Relaxed structures: Ru4Co4Cu8Al15Cd

A second Cd atom was put on Al sites at different distances from the first, in Cd-doped RuCoCu2Al4. All runs used one cell of 32 atoms, in which the atoms and the lattice relaxed.

Ru4Co4Cu8Al15Cd (I4mm), spin-polarized, relaxed in r2SCAN:
{"group": "I4mm", "cell": {"a": 5.947, "c": 23.294}, "sites": [["Al", "2a", 0, 0, 0.1202], ["Al", "2a", 0, 0, 0.251], ["Al", "2a", 0, 0, 0.4978], ["Al", "2a", 0, 0, 0.621], ["Al", "2a", 0, 0, 0.7463], ["Al", "2a", 0, 0, 0.884], ["Al", "2a", 0, 0, 0.9994], ["Al", "4b", 0, 0.5, 0.1208], ["Al", "4b", 0, 0.5, 0.2508], ["Al", "4b", 0, 0.5, 0.3818], ["Al", "4b", 0, 0.5, 0.4988], ["Cd", "2a", 0, 0, 0.373], ["Co", "8c", 0.2446, 0.2446, 0.9384], ["Cu", "8c", 0.2312, 0.2312, 0.814], ["Cu", "8c", 0.2465, 0.2465, 0.1862], ["Ru", "8c", 0.2496, 0.2496, 0.5621]]}

Ru4Co4Cu8Al15Cd (I4mm), spin-polarized, relaxed in PBEsol:
{"group": "I4mm", "cell": {"a": 5.927, "c": 23.267}, "sites": [["Al", "2a", 0, 0, 0.1202], ["Al", "2a", 0, 0, 0.2517], ["Al", "2a", 0, 0, 0.4979], ["Al", "2a", 0, 0, 0.6215], ["Al", "2a", 0, 0, 0.7459], ["Al", "2a", 0, 0, 0.8837], ["Al", "2a", 0, 0, 0.9997], ["Al", "4b", 0, 0.5, 0.1211], ["Al", "4b", 0, 0.5, 0.2508], ["Al", "4b", 0, 0.5, 0.3814], ["Al", "4b", 0, 0.5, 0.4991], ["Cd", "2a", 0, 0, 0.3726], ["Co", "8c", 0.2449, 0.2449, 0.9384], ["Cu", "8c", 0.2306, 0.2306, 0.8139], ["Cu", "8c", 0.2452, 0.2452, 0.1862], ["Ru", "8c", 0.2494, 0.2494, 0.5621]]}

Ru2Co2Cu4Al7Cd (I4mm), close pair, relaxed in r2SCAN:
{"group": "I4mm", "cell": {"a": 5.939, "c": 23.566}, "sites": [["Al", "2a", 0, 0, 0.0001], ["Al", "2a", 0, 0, 0.1202], ["Al", "2a", 0, 0, 0.4985], ["Al", "2a", 0, 0, 0.6186], ["Al", "2a", 0, 0, 0.7472], ["Al", "2a", 0, 0, 0.8855], ["Al", "4b", 0, 0.5, 0.1198], ["Al", "4b", 0, 0.5, 0.251], ["Al", "4b", 0, 0.5, 0.382], ["Al", "4b", 0, 0.5, 0.4993], ["Cd", "2a", 0, 0, 0.251], ["Cd", "2a", 0, 0, 0.3735], ["Co", "8c", 0.2449, 0.2449, 0.939], ["Cu", "8c", 0.2261, 0.2261, 0.8165], ["Cu", "8c", 0.2428, 0.2428, 0.6834], ["Ru", "8c", 0.25, 0.25, 0.0613]]}

Ru2Co2Cu4Al7Cd (I4mm), close pair, relaxed in PBEsol:
{"group": "I4mm", "cell": {"a": 5.928, "c": 23.511}, "sites": [["Al", "2a", 0, 0, 0.1206], ["Al", "2a", 0, 0, 0.4979], ["Al", "2a", 0, 0, 0.6188], ["Al", "2a", 0, 0, 0.7471], ["Al", "2a", 0, 0, 0.8857], ["Al", "2a", 0, 0, 0.9998], ["Al", "4b", 0, 0.5, 0.1201], ["Al", "4b", 0, 0.5, 0.251], ["Al", "4b", 0, 0.5, 0.382], ["Al", "4b", 0, 0.5, 0.499], ["Cd", "2a", 0, 0, 0.2512], ["Cd", "2a", 0, 0, 0.3733], ["Co", "8c", 0.2454, 0.2454, 0.939], ["Cu", "8c", 0.2258, 0.2258, 0.8165], ["Cu", "8c", 0.243, 0.243, 0.6835], ["Ru", "8c", 0.2499, 0.2499, 0.0614]]}

Ru2Co2Cu4Al7Cd (Imm2), middle pair, relaxed in r2SCAN:
{"group": "Imm2", "cell": {"a": 5.926, "b": 5.956, "c": 23.571}, "sites": [["Al", "2a", 0, 0, 0.0008], ["Al", "2a", 0, 0, 0.1183], ["Al", "2a", 0, 0, 0.3793], ["Al", "2a", 0, 0, 0.5005], ["Al", "2a", 0, 0, 0.6164], ["Al", "2a", 0, 0, 0.7486], ["Al", "2a", 0, 0, 0.8823], ["Al", "2b", 0, 0.5, 0], ["Al", "2b", 0, 0.5, 0.1154], ["Al", "2b", 0, 0.5, 0.2532], ["Al", "2b", 0, 0.5, 0.3798], ["Al", "2b", 0, 0.5, 0.5014], ["Al", "2b", 0, 0.5, 0.7499], ["Al", "2b", 0, 0.5, 0.8805], ["Cd", "2a", 0, 0, 0.2498], ["Cd", "2b", 0, 0.5, 0.6265], ["Co", "8e", 0.2442, 0.255, 0.0609], ["Cu", "8e", 0.2357, 0.2406, 0.8164], ["Cu", "8e", 0.2394, 0.2772, 0.1833], ["Ru", "8e", 0.249, 0.2498, 0.4387]]}

Ru2Co2Cu4Al7Cd (Imm2), middle pair, relaxed in PBEsol:
{"group": "Imm2", "cell": {"a": 5.914, "b": 5.948, "c": 23.504}, "sites": [["Al", "2a", 0, 0, 0.0003], ["Al", "2a", 0, 0, 0.1151], ["Al", "2a", 0, 0, 0.2535], ["Al", "2a", 0, 0, 0.3795], ["Al", "2a", 0, 0, 0.502], ["Al", "2a", 0, 0, 0.7494], ["Al", "2a", 0, 0, 0.8804], ["Al", "2b", 0, 0.5, 0.0012], ["Al", "2b", 0, 0.5, 0.1184], ["Al", "2b", 0, 0.5, 0.3787], ["Al", "2b", 0, 0.5, 0.5009], ["Al", "2b", 0, 0.5, 0.6165], ["Al", "2b", 0, 0.5, 0.7484], ["Al", "2b", 0, 0.5, 0.8821], ["Cd", "2a", 0, 0, 0.6267], ["Cd", "2b", 0, 0.5, 0.2499], ["Co", "8e", 0.2447, 0.2457, 0.0611], ["Cu", "8e", 0.2346, 0.2593, 0.8163], ["Cu", "8e", 0.2382, 0.2222, 0.1833], ["Ru", "8e", 0.2487, 0.2503, 0.4386]]}

Ru2Co2Cu4Al7Cd (I4mm), far pair, relaxed in r2SCAN:
{"group": "I4mm", "cell": {"a": 5.942, "c": 23.581}, "sites": [["Al", "2a", 0, 0, 0.1169], ["Al", "2a", 0, 0, 0.2527], ["Al", "2a", 0, 0, 0.4987], ["Al", "2a", 0, 0, 0.6207], ["Al", "2a", 0, 0, 0.8832], ["Al", "2a", 0, 0, 0.9996], ["Al", "4b", 0, 0.5, 0.1199], ["Al", "4b", 0, 0.5, 0.2507], ["Al", "4b", 0, 0.5, 0.3823], ["Al", "4b", 0, 0.5, 0.4994], ["Cd", "2a", 0, 0, 0.3762], ["Cd", "2a", 0, 0, 0.7445], ["Co", "8c", 0.2431, 0.2431, 0.9391], ["Cu", "8c", 0.2332, 0.2332, 0.1837], ["Cu", "8c", 0.2391, 0.2391, 0.8167], ["Ru", "8c", 0.249, 0.249, 0.5613]]}

Ru2Co2Cu4Al7Cd (I4mm), far pair, relaxed in PBEsol:
{"group": "I4mm", "cell": {"a": 5.932, "c": 23.521}, "sites": [["Al", "2a", 0, 0, 0.1168], ["Al", "2a", 0, 0, 0.2534], ["Al", "2a", 0, 0, 0.4979], ["Al", "2a", 0, 0, 0.6212], ["Al", "2a", 0, 0, 0.8836], ["Al", "2a", 0, 0, 0.9994], ["Al", "4b", 0, 0.5, 0.1202], ["Al", "4b", 0, 0.5, 0.2507], ["Al", "4b", 0, 0.5, 0.3824], ["Al", "4b", 0, 0.5, 0.499], ["Cd", "2a", 0, 0, 0.3758], ["Cd", "2a", 0, 0, 0.744], ["Co", "8c", 0.2436, 0.2436, 0.939], ["Cu", "8c", 0.2319, 0.2319, 0.1839], ["Cu", "8c", 0.2378, 0.2378, 0.8167], ["Ru", "8c", 0.2487, 0.2487, 0.5613]]}
